Relaxed structures: CaZrCo4Si4

Films of CaZrCo4Si4 with (010) faces were cut to different thicknesses. Each has the bulk's composition, and bare surfaces. Indices refer to the conventional cell of the ordered crystal (C2/m). On the tetragonal axes of the simpler crystal in which Ca and Zr aren't told apart, (010) is of the type {100}. The in-plane lattice was held at the bulk's, and all atoms relaxed.

The (010) surface of CaZrCo4Si4 (C2/m), 3.8 Å film, relaxed in PBEsol:
20
Lattice="7.5473 0 0 -3.7587 9.6164 0 0 0 14.8916" pbc="T T F"
Si 1.968 1.233 6.204
Si 5.591 1.247 6.224
Si -1.803 8.37 6.224
Si 1.821 8.383 6.204
Ca 1.894 4.808 6.433
Co 0.003 2.248 6.749
Co 3.78 2.384 6.748
Co 0.009 7.232 6.748
Co 3.786 7.369 6.749
Zr -1.879 4.808 7.194
Zr 0 0 7.698
Co 1.888 2.424 8.144
Co 5.665 2.56 8.143
Co -1.876 7.056 8.143
Co 1.9 7.192 8.144
Ca 3.774 0 8.458
Si 0.077 3.562 8.667
Si 3.7 3.575 8.687
Si 0.089 6.042 8.687
Si 3.712 6.055 8.667

The (010) surface of CaZrCo4Si4 (C2/m), 5.7 Å film, relaxed in PBEsol:
30
Lattice="7.5473 0 0 -3.7587 9.6164 0 0 0 16.7832" pbc="T T F"
Ca 1.894 4.808 6.223
Si 5.684 1.196 6.429
Si 1.881 1.28 6.412
Si 1.907 8.336 6.412
Si -1.895 8.42 6.429
Co -0.03 2.361 6.62
Co 3.828 2.391 6.579
Co -0.039 7.225 6.579
Co 3.819 7.256 6.62
Zr -1.879 4.808 6.815
Zr 0 0 8.392
Ca 3.774 0 8.392
Co 1.891 2.4 8.392
Co 5.679 2.383 8.392
Si 0.028 3.616 8.392
Si 3.77 3.585 8.392
Si 0.018 6.031 8.392
Si 3.761 6.001 8.392
Co -1.89 7.233 8.392
Co 1.897 7.217 8.392
Zr -1.879 4.808 9.968
Co -0.03 2.361 10.163
Co 3.828 2.391 10.204
Co -0.039 7.225 10.204
Co 3.819 7.256 10.163
Si 5.684 1.196 10.354
Si 1.881 1.28 10.371
Si 1.907 8.336 10.371
Si -1.895 8.42 10.354
Ca 1.894 4.808 10.56

The (010) surface of CaZrCo4Si4 (C2/m), 7.6 Å film, relaxed in PBEsol:
40
Lattice="7.5473 0 0 -3.7587 9.6164 0 0 0 18.6748" pbc="T T F"
Ca 1.894 4.808 6.274
Si 5.693 1.235 6.401
Si 1.859 1.296 6.372
Si 1.929 8.32 6.372
Si -1.905 8.382 6.401
Co -0.032 2.404 6.629
Co 3.818 2.395 6.602
Co -0.029 7.221 6.602
Co 3.821 7.212 6.629
Zr -1.879 4.808 6.877
Ca 3.774 0 8.25
Zr 0 0 8.272
Co 1.874 2.422 8.348
Co 1.915 7.195 8.348
Co 5.687 2.405 8.4
Si 0 3.635 8.443
Si 3.789 5.981 8.443
Co -1.898 7.211 8.4
Si 3.791 3.565 8.454
Si -0.002 6.052 8.454
Si 1.877 1.244 10.22
Si 5.668 1.173 10.232
Si -1.88 8.443 10.232
Si 1.912 8.373 10.22
Co -0.019 2.403 10.275
Co 3.794 2.387 10.326
Co -0.006 7.23 10.326
Co 3.808 7.213 10.275
Zr -1.879 4.808 10.402
Ca 1.894 4.808 10.425
Zr 0 0 11.798
Co 5.7 2.404 12.046
Co -1.911 7.212 12.046
Co 1.85 2.413 12.073
Co 1.938 7.203 12.073
Si 3.808 3.512 12.303
Si -0.025 3.574 12.274
Si 3.814 6.043 12.274
Si -0.02 6.105 12.303
Ca 3.774 0 12.401
